Crystal record: InSbS3 (C2/m)

InSbS3 was built from BiSbTe3 (C2/m; itself made from Sb2Te3 by substitution) by replacing Te by S, then replacing Bi by In.

VASP relaxed the cell in PBE+D3(BJ), with PBE PAW potentials (S, In_d, Sb), a 450 eV cutoff, Gaussian smearing of 0.1 eV. That geometry also served for the hybrid HSE06@PBE (GPAW). A copy was also relaxed with the machine-learned potential PET-OMAD-S+D3(BJ).

Computing times, on virtual CPUs of a shared server
Method | k-points | One run
PBE+D3(BJ) (VASP) | 8×8×4 | not given
TPSS (VASP) | 8×8×4 | not given
HSE06@PBE (GPAW) | 5×5×2 | 9.7 min on 6 CPUs
PET-OMAD-S+D3(BJ) | n/a | under 1 s on 1 CPU
One run is the wall time to compute the 10-atom cell from scratch, at fixed geometry with those k-points, plus any analysis of its bands, orbitals and charges, which differs between methods.

An atom moved by 0.8 Å as the cell relaxed, so its bonds may not be those that it was built with. The cell's proportions changed by 24% as it relaxed. A machine-learned potential finds that this structure, once disturbed, distorts and gains at least 81 meV per atom. The HSE06@PBE k-mesh misses a band edge, which was reached by a step of 0.11 eV along the PBE+D3(BJ) bands. The formation energy's elemental references include the S8 molecule.

data_InSbS3
_symmetry_space_group_name_H-M 'C2/m'
_symmetry_Int_Tables_number 12
_cell_length_a 14.244
_cell_length_b 3.662
_cell_length_c 9.923
_cell_angle_alpha 90
_cell_angle_beta 103.53
_cell_angle_gamma 90
loop_
_atom_site_label
_atom_site_fract_x
_atom_site_fract_y
_atom_site_fract_z
Sb1 0.001 0 0.2194
S1 0.1493 0 0.6813
S2 0.5821 0 0.374
S3 0.6406 0 0.0353
In1 0.2632 0 0.1553

Property | PBE+D3(BJ) | HSE06@PBE | PET-OMAD-S+D3(BJ)
Band gap (eV) | 0.98 | 1.66 | n/a
Formation energy (eV/atom) | −0.428 | n/a | −0.459
Volume per atom (Å³) | 25.16 | n/a | 22.60
Harmonic-mean electron mass (m_e) | 0.359 | n/a | n/a

In PBE+D3(BJ) the gap is indirect; the valence edge is mainly S p.

At 0 K, PET-OMAD-S+D3(BJ) finds it unstable against strain.